Relaxed structures: ThOs2

The amount of Y in ThOs2 was varied, by putting it in place of one Th atom in cells of 24 and 12 atoms. In each cell the atoms and the lattice relaxed.

ThOs2 (Fd-3m), relaxed in vdW-DF2 (VASP):
{"group": "Fd-3m", "origin": 2, "cell": {"a": 7.941}, "sites": [["Os", "16d", 0, 0, 0.5], ["Th", "8a", 0.125, 0.125, 0.125]]}

ThOs2 (Fd-3m), relaxed in r2SCAN+D3(BJ) (our DFT code):
{"group": "Fd-3m", "origin": 2, "cell": {"a": 7.667}, "sites": [["Os", "16d", 0, 0, 0.5], ["Th", "8a", 0.125, 0.125, 0.125]]}

Y substituting for Th in ThOs2 (Fd-3m), 12.5% Y, relaxed in r2SCAN (our DFT code):
{"group": "P-43m", "cell": {"a": 7.679}, "sites": [["Os", "4e", 0.125, 0.125, 0.875], ["Os", "12i", 0.1285, 0.3766, 0.6234], ["Th", "3d", 0, 0, 0.5], ["Th", "4e", 0.2504, 0.2504, 0.2504], ["Y", "1b", 0.5, 0.5, 0.5]]}

Y substituting for Th in ThOs2 (Fd-3m), 12.5% Y, relaxed in PBEsol (our DFT code):
{"group": "P-43m", "cell": {"a": 7.624}, "sites": [["Os", "4e", 0.125, 0.125, 0.875], ["Os", "12i", 0.1284, 0.3766, 0.6234], ["Th", "3d", 0, 0, 0.5], ["Th", "4e", 0.2502, 0.2502, 0.2502], ["Y", "1b", 0.5, 0.5, 0.5]]}

Y substituting for Th in ThOs2 (Fd-3m), 12.5% Y, relaxed in vdW-DF2 (VASP):
{"group": "P-43m", "cell": {"a": 7.921}, "sites": [["Os", "4e", 0.1247, 0.1247, 0.8753], ["Os", "12i", 0.1293, 0.3768, 0.6232], ["Th", "3d", 0, 0, 0.5], ["Th", "4e", 0.2515, 0.2515, 0.2515], ["Y", "1b", 0.5, 0.5, 0.5]]}

Y substituting for Th in ThOs2 (Fd-3m), 12.5% Y, relaxed in r2SCAN+D3(BJ) (our DFT code):
{"group": "P-43m", "cell": {"a": 7.652}, "sites": [["Os", "4e", 0.125, 0.125, 0.875], ["Os", "12i", 0.1285, 0.3766, 0.6234], ["Th", "3d", 0, 0, 0.5], ["Th", "4e", 0.2503, 0.2503, 0.2503], ["Y", "1b", 0.5, 0.5, 0.5]]}

Y substituting for Th in ThOs2 (Fd-3m), 12.5% Y, relaxed in HSE06 (our DFT code):
{"group": "P-43m", "cell": {"a": 7.65}, "sites": [["Os", "4e", 0.1247, 0.1247, 0.8753], ["Os", "12i", 0.128, 0.3763, 0.6237], ["Th", "3d", 0, 0, 0.5], ["Th", "4e", 0.2508, 0.2508, 0.2508], ["Y", "1b", 0.5, 0.5, 0.5]]}

Y substituting for Th in ThOs2 (Fd-3m), 25% Y, relaxed in r2SCAN (our DFT code):
{"group": "P-4m2", "cell": {"a": 5.413, "c": 7.675}, "sites": [["Os", "4j", 0, 0.247, 0.1281], ["Os", "4k", 0.2456, 0.5, 0.3787], ["Th", "1b", 0.5, 0.5, 0], ["Th", "2g", 0, 0.5, 0.7495], ["Y", "1d", 0, 0, 0.5]]}

Y substituting for Th in ThOs2 (Fd-3m), 25% Y, relaxed in PBEsol (our DFT code):
{"group": "P-4m2", "cell": {"a": 5.375, "c": 7.622}, "sites": [["Os", "4j", 0, 0.2474, 0.128], ["Os", "4k", 0.246, 0.5, 0.3786], ["Th", "1b", 0.5, 0.5, 0], ["Th", "2g", 0, 0.5, 0.7499], ["Y", "1d", 0, 0, 0.5]]}

Y substituting for Th in ThOs2 (Fd-3m), 25% Y, relaxed in vdW-DF2 (VASP):
{"group": "P-4m2", "cell": {"a": 5.581, "c": 7.913}, "sites": [["Os", "4j", 0, 0.2463, 0.1285], ["Os", "4k", 0.2445, 0.5, 0.3791], ["Th", "1b", 0.5, 0.5, 0], ["Th", "2g", 0, 0.5, 0.7473], ["Y", "1d", 0, 0, 0.5]]}

Y substituting for Th in ThOs2 (Fd-3m), 25% Y, relaxed in r2SCAN+D3(BJ) (our DFT code):
{"group": "P-4m2", "cell": {"a": 5.395, "c": 7.649}, "sites": [["Os", "4j", 0, 0.2471, 0.1282], ["Os", "4k", 0.2456, 0.5, 0.3788], ["Th", "1b", 0.5, 0.5, 0], ["Th", "2g", 0, 0.5, 0.7496], ["Y", "1d", 0, 0, 0.5]]}

Y substituting for Th in ThOs2 (Fd-3m), 25% Y, relaxed in HSE06 (our DFT code):
{"group": "P-4m2", "cell": {"a": 5.398, "c": 7.635}, "sites": [["Os", "4j", 0, 0.2475, 0.1271], ["Os", "4k", 0.2459, 0.5, 0.3781], ["Th", "1b", 0.5, 0.5, 0], ["Th", "2g", 0, 0.5, 0.7487], ["Y", "1d", 0, 0, 0.5]]}
